Crystal record: Ti2TaMo (Cmm2)

Ti2TaMo was built from Ti2WMo (Cmm2; itself made from Mo by substitution) by replacing W by Ta.

r2SCAN: meta-GGA DFT (VASP), gave the structure
PBEsol: plane-wave DFT (VASP), relaxed for itself
MACE-MPA-0: machine-learned potential, relaxed for itself
BLYP: plane-wave DFT (Quantum ESPRESSO), at the r2SCAN geometry

Computing times, on virtual CPUs of a shared Intel Xeon server
Method | k-points | One run
r2SCAN (VASP) | 14×14×4 | not given
PBEsol (VASP) | 14×14×4 | not given
BLYP (Quantum ESPRESSO) | 14×14×4 | 9.3 min on 2 CPUs
rSCAN (VASP) | 14×14×4 | not given
MACE-MPA-0 | n/a | under 1 s on 1 CPU
One run is the wall time to compute the 4-atom cell from scratch, at fixed geometry with those k-points, plus any analysis of its bands, orbitals and charges, which differs between methods.

A machine-learned potential finds that this structure, once disturbed, distorts and gains at least 10 meV per atom. The Fermi velocity is from interpolated bands, which at times puts it 10 to 20% too low. The density of states is a broadened average over interpolated bands, and can be 20% or more from the value at the Fermi level itself. A review of the runs doubts the density of states from r2SCAN (VASP), as the average over energy may be far from the value at the Fermi level itself, and can even change the other way.

Method | Formation energy (eV/atom) | Volume per atom (Å³) | Density of states at E_F (states/eV per atom) | Mean Fermi velocity (10⁵ m/s)
r2SCAN | 0.011 | 17.02 | 1.37 | 2.7
PBEsol | 0.002 | 16.49 | 1.49 | 2.7
MACE-MPA-0 | 0.007 | 17.08 | n/a | n/a
BLYP | n/a | n/a | 1.53 | 2.6

It has no band gap in r2SCAN, and the states at the Fermi level are mainly Ti d.

At 0 K, MACE-MPA-0 finds it unstable, with imaginary vibration at the zone centre (down to 86i cm⁻¹).

The crystal is orthorhombic, Cmm2 (No. 35), with a = 3.201 Å, b = 4.711 Å, c = 9.031 Å. Its sites are Ti 2a (0, 0, 0.516), 2b (0, 1/2, 0.246); Mo 2b (0, 1/2, 0.747); Ta 2a (0, 0, 0.990).